Relaxed structures: LaCrO3

In LaCrO3, every Cr atom was replaced by Mn or Fe. Each began in the structure of LaCrO3, and the atoms and the lattice relaxed within its symmetry.

LaMnO3 (R-3), spin-polarized, not the ground state, unstable to distortion according to a learned potential, relaxed in PBEsol (VASP):
{"group": "R-3", "cell": {"a": 5.526, "c": 13.149}, "sites": [["La", "6c", 0, 0, 0.2508], ["Mn", "3a", 0, 0, 0], ["Mn", "3b", 0, 0, 0.5], ["O", "18f", 0.0136, 0.5748, 0.2485]]}

LaFeO3 (R-3c), spin-polarized, relaxed in PBEsol (VASP):
{"group": "R-3c", "cell": {"a": 5.551, "c": 13.267}, "sites": [["Fe", "6b", 0, 0, 0], ["La", "6a", 0, 0, 0.25], ["O", "18e", 0, 0.4286, 0.75]]}
